Orthorhombic KLiMn2O4 from first principles

KLiMn2O4 was modelled from NaLiMn2O4 (Pmm2; itself made from LiMnO2 by substitution) by replacing Na by K.

PBEsol: plane-wave DFT (VASP), gave the structure
SevenNet-0: machine-learned potential, relaxed for itself

Computing times, on virtual CPUs of a shared server
Method | k-points | One run
PBEsol (VASP) | 14×8×7 | 4.1 min on 8 CPUs
SevenNet-0 | n/a | under 1 s on 1 CPU
One run is the wall time to compute the 8-atom cell from scratch, at fixed geometry with those k-points, plus any analysis of its bands, orbitals and charges, which differs between methods.

The formation energy's elemental references include antiferromagnetic fcc Mn. The spins were started parallel, and another order may lie lower.

Orthorhombic, Pmm2 (No. 25), with a = 2.862 Å, b = 4.771 Å, c = 7.093 Å
Li 1d (1/2, 1/2, 0.276)
O 1c (1/2, 0, 0.304), 1b (0, 1/2, 0.099), 1c (1/2, 0, 0.944), 1b (0, 1/2, 0.733)
K 1a (0, 0, 0.615)
Mn 1d (1/2, 1/2, 0.904), 1a (0, 0, 0.125)

Mn has 4 O at 1.87 to 1.99 Å.

Band gap (eV): PBEsol gives 0.43
Formation energy (eV/atom): PBEsol gives −1.705
Spin moment per atom (μB): PBEsol gives 1.00
Volume per atom (Å³): PBEsol gives 12.10, SevenNet-0 gives 12.65

In PBEsol the valence edge is mainly Mn d and O p; the conduction edge is mainly Mn d.

At 0 K, SevenNet-0 finds it unstable, with imaginary vibration at the zone centre (down to 91i cm⁻¹).